Relaxed structures from a DFT study of Sn on Hf's site in HfO2 (P21/c)

They can include metastable forms, forms that only their symmetry keeps from distorting, and reference structures, such as a clean host or a free molecule. Many lattices were held, and may come from another functional.

A supercell with the defect (23 Hf, 48 O and 1 Sn atoms, charge -2), relaxed in r2SCAN:
72
Lattice="5.95 -5.1583 -5.2013 5.95 5.1583 -5.2013 9.3195 0 5.1823" pbc="T T T"
Sn 12.912 0.161 -8.896
O 11.034 1.465 -7.754
O 11.557 -1.498 -7.617
O 8.378 0.793 -6.961
O 13.567 0.857 -6.828
Hf 10.171 -0.209 -6.738
Hf 15.266 -0.219 -6.696
Hf 7.279 -2.794 -6.286
Hf 7.25 2.368 -6.297
O 14.085 -1.761 -6.051
O 9.001 -1.706 -6.047
O 8.992 3.408 -6.025
O 10.802 1.214 -5.255
O 15.903 1.263 -5.302
O 6.078 3.748 -5.292
O 11.323 -1.25 -5.079
O 16.361 -1.25 -5.091
O 6.209 -1.244 -5.106
O 8.02 -3.268 -4.413
O 7.97 1.786 -4.358
O 13.068 1.772 -4.341
Hf 14.809 -2.383 -4.139
Hf 9.736 -2.338 -4.144
Hf 9.752 2.764 -4.129
Hf 14.812 2.802 -4.143
Hf 6.837 0.207 -3.701
Hf 11.935 0.214 -3.679
Hf 17.024 0.221 -3.686
O 18.734 -0.826 -3.467
O 8.609 -0.786 -3.445
O 13.66 -0.85 -3.446
O 8.82 4.345 -3.395
O 10.367 -3.802 -2.704
O 5.265 1.253 -2.733
O 10.36 1.332 -2.7
O 15.427 1.338 -2.727
O 5.837 -1.316 -2.512
O 10.874 -1.312 -2.491
O 15.936 -1.341 -2.516
O 10.971 3.81 -2.479
O 12.644 -4.302 -1.803
O 2.488 0.826 -1.778
O 7.569 0.84 -1.785
O 12.671 0.854 -1.789
Hf 4.215 -0.243 -1.541
Hf 9.293 -0.213 -1.533
Hf 14.389 -0.229 -1.528
Hf 6.393 -2.811 -1.082
Hf 11.508 -2.786 -1.09
Hf 6.392 2.328 -1.08
Hf 11.502 2.36 -1.091
O 8.134 -1.72 -0.83
O 13.184 -1.682 -0.827
O 13.126 3.485 -0.814
O 14.903 -3.781 -0.311
O 4.834 1.23 -0.112
O 9.927 1.244 -0.13
O 15.013 1.2 -0.124
O 5.35 -1.261 0.086
O 10.433 -1.242 0.075
O 12.227 -3.419 0.809
O 7.131 1.72 0.831
O 12.233 1.719 0.808
Hf 13.994 -2.408 1.066
Hf 13.947 2.796 1.054
Hf 5.953 0.202 1.528
Hf 11.084 0.194 1.492
O 12.811 -0.875 1.764
O 7.711 -0.833 1.761
O 9.537 1.31 2.417
O 10.033 -1.334 2.629
Hf 8.434 -0.215 3.654

A supercell with the defect (47 Hf, 96 O and 1 Sn atoms, charge -2), relaxed in r2SCAN:
144
Lattice="-4.2297 10.3166 -5.1886 -4.2297 -10.3166 -5.1886 -6.8102 0 10.3962" pbc="T T T"
Sn -7.448 0.166 -8.866
O -8.822 -1.494 -7.585
O -6.841 -4.306 -6.98
O -6.789 0.872 -6.811
Hf -10.203 -0.208 -6.702
Hf -8.02 -2.821 -6.26
Hf -8.025 2.349 -6.253
O -6.286 -1.745 -6.016
O -6.288 3.449 -5.994
O -4.6 -8.929 -5.477
O -4.478 -3.893 -5.302
O -4.45 1.258 -5.272
O -4.483 6.345 -5.295
O -9.581 1.228 -5.218
O -9.072 -1.253 -5.039
O -7.288 6.877 -4.375
O -7.274 -3.438 -4.348
O -7.303 1.764 -4.313
Hf -5.516 -7.559 -4.105
Hf -10.634 -2.356 -4.098
Hf -5.556 -2.364 -4.115
Hf -5.558 2.79 -4.109
Hf -5.572 7.954 -4.117
Hf -8.421 -4.961 -3.664
Hf -3.337 -4.935 -3.677
Hf -8.446 0.216 -3.65
Hf -3.345 0.224 -3.669
Hf -8.437 5.369 -3.672
Hf -3.346 5.366 -3.689
O -6.702 -6.024 -3.402
O -11.785 -0.84 -3.39
O -6.716 -0.842 -3.418
O -6.718 4.308 -3.407
O -9.988 -3.833 -2.699
O -4.918 -3.825 -2.709
O -10.013 1.335 -2.657
O -4.934 1.32 -2.704
O -4.919 6.408 -2.728
O -5.093 -8.855 -2.538
O -4.358 -6.45 -2.492
O -9.507 -1.334 -2.462
O -4.433 -1.33 -2.496
O -9.492 3.825 -2.482
O -4.417 3.805 -2.494
O -7.701 -4.332 -1.762
O -2.603 -4.282 -1.781
O -12.799 0.839 -1.751
O -2.634 0.866 -1.802
O -7.702 6.005 -1.768
O -7.718 0.827 -1.742
Hf -5.965 -5.393 -1.523
Hf -11.079 -0.219 -1.485
Hf -5.981 -0.213 -1.515
Hf -5.975 4.939 -1.523
Hf -8.856 -2.802 -1.078
Hf -3.793 -2.79 -1.082
Hf -8.868 2.359 -1.06
Hf -3.769 2.369 -1.073
Hf -8.855 7.531 -1.067
O -7.132 -6.901 -0.809
O -7.134 -1.752 -0.832
O -12.231 -1.742 -0.802
O -2.186 -1.647 -0.798
O -7.138 3.411 -0.825
O -2.1 3.485 -0.804
O -7.163 8.599 -0.779
O -10.41 -3.93 -0.108
O -5.356 -3.919 -0.105
O -10.431 1.243 -0.076
O -5.346 1.251 -0.111
O -10.422 6.415 -0.095
O -5.348 6.4 -0.104
O -9.92 -6.412 0.118
O -4.847 -6.409 0.111
O -9.916 -1.261 0.115
O -4.872 -1.244 0.111
O -9.9 3.925 0.112
O -4.852 3.913 0.11
O -8.131 -8.57 0.839
O -13.232 -3.405 0.843
O -8.139 -3.418 0.83
O -8.14 1.736 0.837
O -3.054 1.737 0.822
O -13.206 1.912 0.808
O -8.131 6.891 0.837
Hf -6.403 -7.53 1.095
Hf -11.463 -2.394 1.089
Hf -6.41 -2.365 1.081
Hf -11.484 2.817 1.081
Hf -6.411 2.787 1.077
Hf -9.283 -4.952 1.527
Hf -9.307 0.203 1.545
Hf -4.205 0.216 1.515
Hf -9.287 5.377 1.537
O -7.548 -5.984 1.766
O -12.391 -0.822 1.828
O -7.552 -0.832 1.765
O -2.508 -0.841 1.779
O -7.557 4.314 1.773
O -12.617 4.375 1.772
O -10.85 -3.837 2.501
O -5.762 -3.824 2.487
O -5.779 1.335 2.478
O -10.836 1.356 2.526
O -10.847 6.508 2.503
O -10.357 -6.481 2.711
O -5.273 -1.34 2.7
O -10.346 3.848 2.726
O -5.266 3.82 2.706
O -10.331 9 2.657
O -10.225 -1.345 2.756
O -8.545 -4.305 3.417
O -3.524 0.812 3.439
O -8.542 0.854 3.426
O -8.551 5.983 3.429
Hf -11.935 -5.375 3.696
Hf -6.817 -5.362 3.677
Hf -11.903 -0.218 3.725
Hf -6.825 -0.21 3.67
Hf -11.933 4.937 3.691
Hf -6.832 4.937 3.675
Hf -9.722 -7.942 4.124
Hf -9.701 -2.797 4.129
Hf -9.715 2.369 4.128
Hf -4.624 2.359 4.113
Hf -9.744 7.53 4.113
O -7.956 -6.869 4.334
O -7.97 -1.73 4.384
O -7.981 3.421 4.375
O -6.185 1.25 5.068
O -10.936 8.892 5.114
O -10.794 -6.369 5.301
O -10.793 -1.249 5.323
O -5.686 -1.241 5.287
O -10.776 3.88 5.316
O -8.981 -3.409 6.025
O -8.966 1.717 6.014
Hf -7.252 -2.352 6.276
Hf -7.254 2.789 6.277
Hf -5.057 0.213 6.704
O -8.437 -0.857 6.983
O -8.422 4.3 6.978
O -6.603 1.322 7.629
Hf -7.703 -0.212 8.87

A supercell with the defect (23 Hf, 48 O and 1 Sn atoms, charge -2), relaxed in HSE06:
72
Lattice="5.9533 -5.1465 -5.1997 5.9533 5.1465 -5.1997 9.3196 0 5.1751" pbc="T T T"
Sn 12.919 0.167 -8.891
O 11.042 1.468 -7.751
O 11.546 -1.495 -7.612
O 8.388 0.809 -6.978
O 13.585 0.881 -6.85
Hf 10.17 -0.205 -6.742
Hf 15.269 -0.216 -6.7
Hf 7.282 -2.785 -6.286
Hf 7.252 2.364 -6.296
O 8.992 -1.679 -6.03
O 14.075 -1.736 -6.035
O 8.984 3.418 -6.013
O 10.814 1.214 -5.258
O 15.915 1.265 -5.308
O 6.07 3.736 -5.299
O 6.205 -1.243 -5.103
O 11.318 -1.248 -5.078
O 16.356 -1.246 -5.094
O 8.038 -3.282 -4.437
O 7.984 1.763 -4.38
O 13.081 1.755 -4.36
Hf 14.81 -2.374 -4.145
Hf 9.737 -2.329 -4.149
Hf 9.752 2.759 -4.135
Hf 14.814 2.8 -4.15
Hf 6.838 0.209 -3.7
Hf 11.939 0.216 -3.68
Hf 17.027 0.224 -3.691
O 18.726 -0.836 -3.46
O 13.652 -0.861 -3.433
O 8.598 -0.802 -3.43
O 8.802 4.311 -3.378
O 10.376 -3.795 -2.712
O 5.273 1.251 -2.738
O 10.37 1.329 -2.707
O 15.435 1.336 -2.735
O 5.829 -1.307 -2.511
O 10.868 -1.305 -2.493
O 15.931 -1.332 -2.521
O 10.965 3.809 -2.481
O 12.655 -4.275 -1.824
O 2.498 0.842 -1.799
O 7.581 0.86 -1.806
O 12.682 0.869 -1.808
Hf 4.213 -0.24 -1.547
Hf 9.292 -0.209 -1.539
Hf 14.389 -0.227 -1.535
Hf 6.394 -2.801 -1.083
Hf 11.511 -2.776 -1.095
Hf 6.392 2.327 -1.083
Hf 11.506 2.359 -1.096
O 8.123 -1.694 -0.817
O 13.176 -1.661 -0.818
O 13.115 3.499 -0.805
O 14.91 -3.764 -0.326
O 4.842 1.231 -0.119
O 9.936 1.248 -0.139
O 15.023 1.199 -0.133
O 5.34 -1.258 0.085
O 10.426 -1.238 0.07
O 12.236 -3.423 0.786
O 7.141 1.703 0.81
O 12.244 1.704 0.784
Hf 13.946 2.794 1.043
Hf 13.993 -2.4 1.056
Hf 5.955 0.204 1.525
Hf 11.087 0.197 1.484
O 12.803 -0.884 1.768
O 7.701 -0.844 1.771
O 9.543 1.308 2.405
O 10.025 -1.325 2.62
Hf 8.432 -0.212 3.644

A supercell with the defect (23 Hf, 48 O and 1 Sn atoms, charge -2), relaxed in PBEsol:
72
Lattice="5.9388 -5.1564 -5.1834 5.9388 5.1564 -5.1834 9.2859 0 5.1461" pbc="T T T"
Sn 12.864 0.166 -8.872
O 11.015 1.456 -7.74
O 11.544 -1.488 -7.611
O 8.355 0.78 -6.923
O 13.523 0.834 -6.779
Hf 10.153 -0.213 -6.72
Hf 15.231 -0.22 -6.687
Hf 7.257 -2.795 -6.267
Hf 12.308 2.342 -6.271
Hf 7.232 2.364 -6.275
O 14.061 -1.781 -6.061
O 8.989 -1.727 -6.052
O 8.981 3.39 -6.025
O 15.856 1.263 -5.289
O 6.076 3.764 -5.267
O 10.768 1.217 -5.244
O 6.199 -1.233 -5.103
O 11.297 -1.243 -5.083
O 16.327 -1.246 -5.097
O 7.979 -3.235 -4.384
O 7.942 1.809 -4.331
O 13.019 1.796 -4.318
Hf 14.773 -2.373 -4.142
Hf 9.713 -2.333 -4.14
Hf 9.735 2.774 -4.122
Hf 14.773 2.808 -4.144
Hf 6.818 0.217 -3.693
Hf 11.896 0.221 -3.678
Hf 16.973 0.228 -3.691
O 8.596 -0.763 -3.46
O 13.631 -0.827 -3.466
O 18.691 -0.807 -3.491
O 8.816 4.378 -3.418
O 10.333 -3.794 -2.696
O 5.247 1.262 -2.718
O 10.324 1.333 -2.694
O 15.379 1.342 -2.727
O 5.822 -1.318 -2.52
O 10.847 -1.312 -2.504
O 15.896 -1.34 -2.536
O 10.945 3.802 -2.493
O 12.596 -4.32 -1.793
O 2.469 0.808 -1.757
O 7.537 0.821 -1.772
O 12.625 0.836 -1.782
Hf 4.206 -0.246 -1.54
Hf 9.271 -0.218 -1.54
Hf 14.353 -0.229 -1.544
Hf 11.468 -2.787 -1.099
Hf 6.368 2.326 -1.086
Hf 11.461 2.354 -1.1
O 8.118 -1.738 -0.855
O 13.154 -1.698 -0.859
O 13.101 3.464 -0.846
O 14.854 -3.787 -0.313
O 4.81 1.232 -0.112
O 9.889 1.241 -0.133
O 14.962 1.208 -0.137
O 5.341 -1.254 0.067
O 10.405 -1.238 0.054
O 12.18 -3.396 0.805
O 7.095 1.743 0.833
O 12.183 1.737 0.804
Hf 13.955 -2.394 1.04
Hf 13.906 2.798 1.028
Hf 5.923 0.21 1.511
Hf 11.04 0.202 1.471
O 12.774 -0.854 1.722
O 7.692 -0.809 1.722
O 9.496 1.316 2.403
O 9.999 -1.334 2.6
Hf 8.406 -0.215 3.621
